Relaxed structures: Pt4SSe4Te3

Biaxial strain was applied to Pt4SSe4Te3 in the (001) plane. Positive strain is tensile. Indices refer to the conventional cell of the ordered crystal (Cm). The atoms and the rest of the lattice relaxed, so that the only stress is the imposed one.

Pt4SSe4Te3 (Cm), relaxed in PBE+D3(BJ) (VASP):
{"group": "Cm", "cell": {"a": 20.927, "b": 3.854, "c": 6.663, "beta": 108.4}, "sites": [["Pt", "2a", 0.2522, 0.5, 0.7447], ["Pt", "2a", 0.2541, 0, 0.2456], ["Pt", "2a", 0.4936, 0, 0.5021], ["Pt", "2a", 0.4956, 0.5, 0.0033], ["S", "2a", 0.4402, 0, 0.1141], ["Se", "2a", 0.0557, 0.5, 0.8923], ["Se", "2a", 0.1911, 0, 0.8546], ["Se", "2a", 0.3148, 0, 0.6405], ["Se", "2a", 0.4284, 0.5, 0.6042], ["Te", "2a", 0.0665, 0, 0.4119], ["Te", "2a", 0.1795, 0.5, 0.3346], ["Te", "2a", 0.3282, 0.5, 0.1521]]}

Pt4SSe4Te3 (Cm), +1.2% biaxial strain in the (001) plane, relaxed in r2SCAN+D3(BJ) (VASP):
{"group": "Cm", "cell": {"a": 22.267, "b": 3.876, "c": 6.563, "beta": 106.66}, "sites": [["Pt", "2a", 0.0054, 0, 0], ["Pt", "2a", 0.0071, 0.5, 0.5022], ["Pt", "2a", 0.2447, 0.5, 0.75], ["Pt", "2a", 0.2464, 0, 0.2519], ["S", "2a", 0.0571, 0.5, 0.8852], ["Se", "2a", 0.0687, 0, 0.3967], ["Se", "2a", 0.1885, 0.5, 0.3597], ["Se", "2a", 0.303, 0.5, 0.1376], ["Se", "2a", 0.4498, 0, 0.1156], ["Te", "2a", 0.1754, 0, 0.8472], ["Te", "2a", 0.3154, 0, 0.6598], ["Te", "2a", 0.4383, 0.5, 0.5941]]}

Pt4SSe4Te3 (Cm), +1.2% biaxial strain in the (001) plane, relaxed in PBE+D3(BJ) (VASP):
{"group": "Cm", "cell": {"a": 21.178, "b": 3.9, "c": 6.618, "beta": 108.0}, "sites": [["Pt", "2a", 0.0048, 0, 0.9968], ["Pt", "2a", 0.0064, 0.5, 0.4986], ["Pt", "2a", 0.2457, 0.5, 0.7539], ["Pt", "2a", 0.2474, 0, 0.2553], ["S", "2a", 0.0594, 0.5, 0.8856], ["Se", "2a", 0.0709, 0, 0.3969], ["Se", "2a", 0.1858, 0.5, 0.359], ["Se", "2a", 0.3074, 0.5, 0.1456], ["Se", "2a", 0.4457, 0, 0.1077], ["Te", "2a", 0.1727, 0, 0.8466], ["Te", "2a", 0.3196, 0, 0.6662], ["Te", "2a", 0.4343, 0.5, 0.5878]]}

Pt4SSe4Te3 (Cm), +2.4% biaxial strain in the (001) plane, relaxed in r2SCAN+D3(BJ) (VASP):
{"group": "Cm", "cell": {"a": 22.54, "b": 3.922, "c": 6.523, "beta": 106.17}, "sites": [["Pt", "2a", 0.2544, 0.5, 0.7481], ["Pt", "2a", 0.2559, 0, 0.2502], ["Pt", "2a", 0.4923, 0, 0.4975], ["Pt", "2a", 0.4939, 0.5, 0.9998], ["S", "2a", 0.4431, 0, 0.1151], ["Se", "2a", 0.0485, 0.5, 0.8844], ["Se", "2a", 0.1987, 0, 0.8622], ["Se", "2a", 0.3113, 0, 0.6403], ["Se", "2a", 0.4318, 0.5, 0.6036], ["Te", "2a", 0.06, 0, 0.4058], ["Te", "2a", 0.1862, 0.5, 0.34], ["Te", "2a", 0.324, 0.5, 0.1529]]}

Pt4SSe4Te3 (Cm), +2.4% biaxial strain in the (001) plane, relaxed in PBE+D3(BJ) (VASP):
{"group": "Cm", "cell": {"a": 21.431, "b": 3.946, "c": 6.574, "beta": 107.62}, "sites": [["Pt", "2a", 0.0052, 0, 0.997], ["Pt", "2a", 0.0065, 0.5, 0.4991], ["Pt", "2a", 0.2455, 0.5, 0.7535], ["Pt", "2a", 0.2469, 0, 0.2553], ["S", "2a", 0.059, 0.5, 0.8853], ["Se", "2a", 0.0701, 0, 0.3977], ["Se", "2a", 0.1864, 0.5, 0.3587], ["Se", "2a", 0.3059, 0.5, 0.146], ["Se", "2a", 0.4472, 0, 0.1076], ["Te", "2a", 0.1735, 0, 0.8455], ["Te", "2a", 0.3186, 0, 0.6669], ["Te", "2a", 0.4352, 0.5, 0.5875]]}

Pt4SSe4Te3 (Cm), +3.6% biaxial strain in the (001) plane, relaxed in r2SCAN+D3(BJ) (VASP):
{"group": "Cm", "cell": {"a": 22.813, "b": 3.968, "c": 6.486, "beta": 105.79}, "sites": [["Pt", "2a", 0.0069, 0, 0.9996], ["Pt", "2a", 0.0083, 0.5, 0.5018], ["Pt", "2a", 0.2434, 0.5, 0.7506], ["Pt", "2a", 0.2448, 0, 0.2527], ["S", "2a", 0.0569, 0.5, 0.8839], ["Se", "2a", 0.0678, 0, 0.3956], ["Se", "2a", 0.1889, 0.5, 0.3603], ["Se", "2a", 0.2996, 0.5, 0.1392], ["Se", "2a", 0.4531, 0, 0.1145], ["Te", "2a", 0.1765, 0, 0.8475], ["Te", "2a", 0.312, 0, 0.6611], ["Te", "2a", 0.4418, 0.5, 0.5932]]}

Pt4SSe4Te3 (Cm), +3.6% biaxial strain in the (001) plane, relaxed in PBE+D3(BJ) (VASP):
{"group": "Cm", "cell": {"a": 21.684, "b": 3.993, "c": 6.534, "beta": 107.27}, "sites": [["Pt", "2a", 0.2537, 0.5, 0.7447], ["Pt", "2a", 0.2548, 0, 0.2468], ["Pt", "2a", 0.4932, 0, 0.5005], ["Pt", "2a", 0.4942, 0.5, 0.0029], ["S", "2a", 0.4413, 0, 0.1149], ["Se", "2a", 0.0512, 0.5, 0.8927], ["Se", "2a", 0.1957, 0, 0.8535], ["Se", "2a", 0.3132, 0, 0.6417], ["Se", "2a", 0.4305, 0.5, 0.6017], ["Te", "2a", 0.0637, 0, 0.413], ["Te", "2a", 0.1826, 0.5, 0.3322], ["Te", "2a", 0.3257, 0.5, 0.1554]]}

Pt4SSe4Te3 (Cm), +3.6% biaxial strain in the (001) plane, other dimensions held, relaxed in r2SCAN+D3(BJ) (VASP):
{"group": "Cm", "cell": {"a": 22.578, "b": 3.968, "c": 6.631, "beta": 106.13}, "sites": [["Pt", "2a", 0.0075, 0, 0.0177], ["Pt", "2a", 0.0085, 0.5, 0.5171], ["Pt", "2a", 0.2432, 0.5, 0.7338], ["Pt", "2a", 0.2442, 0, 0.2336], ["S", "2a", 0.0571, 0.5, 0.2303], ["Se", "2a", 0.0679, 0, 0.7382], ["Se", "2a", 0.1887, 0.5, 0.017], ["Se", "2a", 0.2987, 0.5, 0.4537], ["Se", "2a", 0.4541, 0, 0.7982], ["Te", "2a", 0.1764, 0, 0.5073], ["Te", "2a", 0.3115, 0, 0.9572], ["Te", "2a", 0.4423, 0.5, 0.296]]}

Pt4SSe4Te3 (Cm), +3.6% biaxial strain in the (001) plane, other dimensions held, relaxed in PBE+D3(BJ) (VASP):
{"group": "Cm", "cell": {"a": 21.446, "b": 3.993, "c": 6.688, "beta": 107.11}, "sites": [["Pt", "2a", 0.0059, 0, 0.0163], ["Pt", "2a", 0.0063, 0.5, 0.5148], ["Pt", "2a", 0.2456, 0.5, 0.7363], ["Pt", "2a", 0.2462, 0, 0.2356], ["S", "2a", 0.0582, 0.5, 0.2321], ["Se", "2a", 0.0689, 0, 0.7384], ["Se", "2a", 0.1873, 0.5, 0.0152], ["Se", "2a", 0.3036, 0.5, 0.4582], ["Se", "2a", 0.4494, 0, 0.7943], ["Te", "2a", 0.1748, 0, 0.506], ["Te", "2a", 0.3172, 0, 0.9645], ["Te", "2a", 0.4366, 0.5, 0.2883]]}
